Relaxed structures: In2Ga4As5Sb

In In2Ga4As5Sb, one As atom in 10 (site 1 of 3) was replaced by P, Ge or Te. All runs used one cell of 24 atoms, in which the atoms and the lattice relaxed.

In2Ga4As5Sb (C2), relaxed in r2SCAN:
{"group": "C2", "cell": {"a": 17.587, "b": 5.909, "c": 5.895, "beta": 90.25}, "sites": [["As", "2a", 0, 0.6453, 0], ["As", "4c", 0.1717, 0.6571, 0.4825], ["As", "4c", 0.1738, 0.1784, 0.0142], ["Ga", "4c", 0.0884, 0.4243, 0.2381], ["Ga", "4c", 0.2485, 0.4178, 0.7442], ["In", "4c", 0.0899, 0.9062, 0.7606], ["Sb", "2b", 0, 0.1871, 0.5]]}

In2Ga4As5Sb (started in C2), relaxed in PBEsol (doubtful: it relaxed to a cell whose proportions differ from the given one's by over 8%):
24
Lattice="-0.0099 5.8988 5.8812 -0.0109 -5.8989 5.8812 8.772 -2.9487 -0.0156" pbc="T T T"
In 7.191 -3.502 1.394
Ga 4.412 -0.483 1.497
As 3.005 -2.022 2.833
Sb -0.005 1.101 2.94
As 5.756 -4.971 3.033
As 5.756 0.927 3.033
Ga 4.35 -3.433 4.369
Ga 4.35 2.466 4.369
Ga 7.212 -6.344 4.47
In 1.571 -0.553 4.472
Ga 7.213 -0.445 4.47
As 5.712 -1.899 5.788
As -0.01 -2.092 5.881
As -0.01 3.807 5.881
As 3.039 -4.848 5.959
As 3.039 1.051 5.959
In 7.18 -3.502 7.275
Ga 1.539 -3.394 7.277
Ga 1.539 2.504 7.277
Ga 4.401 -0.483 7.378
As 2.995 -2.022 8.714
Sb -0.016 1.101 8.821
In 1.56 -0.553 10.353
As 5.701 -1.899 11.669

P substituting for As (site 1 of 3) in In2Ga4As5Sb (C2), 1 in 10, relaxed in r2SCAN:
24
Lattice="-0.0132 5.8883 5.8756 -0.009 -5.8911 5.8785 8.7694 -2.948 -0.0159" pbc="T T T"
In 7.155 -3.466 1.367
Ga 4.441 -0.514 1.456
As 3.021 -2.021 2.817
Sb 8.754 -1.85 2.919
As 5.758 -4.968 3.034
As 5.749 0.924 3.028
Ga 4.352 -3.434 4.363
Ga 4.382 2.494 4.399
Ga 7.173 -6.378 4.499
In 1.571 -0.559 4.455
Ga 7.206 -0.444 4.462
As 5.71 -1.897 5.783
As -0.004 -2.113 5.876
As 8.742 0.865 5.863
As 3.05 -4.852 5.954
As 3.031 1.061 5.955
In 7.187 -3.509 7.264
Ga 1.554 -3.403 7.287
Ga 1.521 2.507 7.28
Ga 4.393 -0.48 7.372
As 3.01 -2.022 8.72
Sb 8.738 -1.847 8.809
In 1.554 -0.555 10.342
P 5.699 -1.897 11.662

P substituting for As (site 1 of 3) in In2Ga4As5Sb (C2), 1 in 10, relaxed in PBEsol (doubtful: it relaxed to a cell whose proportions differ from the given one's by over 8%):
24
Lattice="-0.0098 5.8728 5.8602 -0.0082 -5.8799 5.8673 8.7439 -2.9393 -0.0118" pbc="T T T"
In 7.131 -3.456 1.366
Ga 4.433 -0.513 1.454
As 3.013 -2.016 2.811
Sb 8.73 -1.847 2.916
As 5.746 -4.956 3.031
As 5.735 0.923 3.023
Ga 4.337 -3.425 4.355
In 1.569 -0.559 4.446
Ga 4.371 2.49 4.391
Ga 7.151 -6.365 4.497
Ga 7.186 -0.443 4.457
As 5.694 -1.895 5.773
As 3.045 -4.844 5.943
As 0 -2.11 5.861
As 8.719 0.866 5.851
As 3.025 1.057 5.941
In 7.166 -3.503 7.249
Ga 1.551 -3.398 7.272
Ga 1.517 2.501 7.262
Ga 4.384 -0.479 7.358
As 3.004 -2.019 8.702
Sb 8.715 -1.847 8.792
In 1.555 -0.556 10.319
P 5.686 -1.897 11.64

Ge substituting for As (site 1 of 3) in In2Ga4As5Sb (C2), 1 in 10, relaxed in r2SCAN:
24
Lattice="-0.013 5.9151 5.8874 -0.0139 -5.8631 5.8354 8.8875 -2.9438 -0.0331" pbc="T T T"
In 7.279 -3.481 1.326
Ga 4.491 -0.487 1.461
As 3.043 -2 2.818
Sb 8.865 -1.843 2.896
As 5.831 -4.964 3
As 5.799 0.938 3.029
Ga 4.405 -3.418 4.339
Ga 7.295 -0.422 4.438
Ga 4.44 2.509 4.39
Ga 7.339 -6.329 4.454
In 1.605 -0.531 4.458
As 8.86 -4.979 5.822
As 5.78 -1.873 5.756
As 3.051 -4.804 5.929
As 3.086 1.066 5.933
As -0.008 3.808 5.886
Ga 1.544 -3.34 7.236
In 7.256 -3.464 7.252
Ga 1.596 2.52 7.261
Ga 4.451 -0.461 7.351
As 3.023 -1.994 8.675
Sb -0.02 1.149 8.788
In 1.583 -0.509 10.312
Ge 5.748 -1.818 11.606

Ge substituting for As (site 1 of 3) in In2Ga4As5Sb (C2), 1 in 10, relaxed in PBEsol (doubtful: it relaxed to a cell whose proportions differ from the given one's by over 8%):
24
Lattice="-0.0138 5.8838 5.8678 -0.0024 -5.8621 5.8461 8.8338 -2.945 -0.0175" pbc="T T T"
In 7.222 -3.479 1.336
Ga 4.467 -0.497 1.466
As 3.028 -2.006 2.828
Sb 8.818 -1.863 2.909
As 5.813 -4.957 3.014
As 5.771 0.92 3.032
Ga 4.383 -3.427 4.346
Ga 7.259 -0.44 4.446
Ga 4.407 2.489 4.374
Ga 7.281 -6.327 4.467
In 1.598 -0.539 4.461
As 8.811 -4.991 5.834
As 5.751 -1.889 5.764
As 3.048 -4.814 5.943
As 3.08 1.044 5.932
As -0.003 3.788 5.877
Ga 1.533 -3.353 7.233
Ga 1.585 2.493 7.246
In 7.22 -3.478 7.26
Ga 4.435 -0.479 7.357
As 3.011 -2.016 8.672
Sb -0.011 1.124 8.785
In 1.582 -0.535 10.306
Ge 5.73 -1.859 11.608

Te substituting for As (site 1 of 3) in In2Ga4As5Sb (C2), 1 in 10, relaxed in r2SCAN:
24
Lattice="-0.0131 5.9978 5.9733 -0.0246 -5.9877 5.9632 8.8703 -2.9878 -0.0309" pbc="T T T"
In 7.409 -3.678 1.522
Ga 4.324 -0.374 1.639
As 3.01 -2.06 2.896
Sb 0.008 1.154 2.998
As 5.775 -5.043 3.064
As 5.839 0.952 3.069
Ga 4.269 2.381 4.32
Ga 7.419 -6.305 4.396
Ga 4.394 -3.463 4.446
In 1.578 -0.546 4.546
Ga 7.271 -0.461 4.539
As 5.764 -1.92 5.862
As 0.007 3.84 5.944
As 3.038 -4.898 6.026
As -0.016 -2.076 5.984
As 3.063 1.054 6.055
In 7.233 -3.522 7.367
Ga 1.536 -3.433 7.361
Ga 1.57 2.546 7.368
Ga 4.445 -0.511 7.467
As 2.989 -2.037 8.822
Sb 0.013 1.11 8.925
In 1.57 -0.558 10.517
Te 5.76 -1.914 11.829

Te substituting for As (site 1 of 3) in In2Ga4As5Sb (C2), 1 in 10, relaxed in PBEsol (doubtful: it relaxed to a cell whose proportions differ from the given one's by over 8%):
24
Lattice="-0.0146 5.9796 5.9574 -0.0238 -5.9697 5.9474 8.8356 -2.9804 -0.0315" pbc="T T T"
In 7.376 -3.664 1.516
Ga 4.313 -0.378 1.634
As 2.995 -2.055 2.888
Sb 0.009 1.151 2.99
As 5.75 -5.029 3.056
As 5.824 0.949 3.061
Ga 4.252 2.374 4.308
Ga 7.39 -6.289 4.386
Ga 4.374 -3.455 4.431
In 1.573 -0.543 4.532
Ga 7.243 -0.463 4.528
As 5.738 -1.917 5.846
As 0.005 3.831 5.928
As 3.029 -4.886 6.009
As -0.015 -2.066 5.97
As 3.052 1.049 6.04
In 7.203 -3.512 7.347
Ga 1.531 -3.423 7.339
Ga 1.561 2.538 7.346
Ga 4.429 -0.511 7.449
As 2.975 -2.029 8.799
Sb 0.012 1.104 8.901
In 1.564 -0.557 10.49
Te 5.734 -1.91 11.797
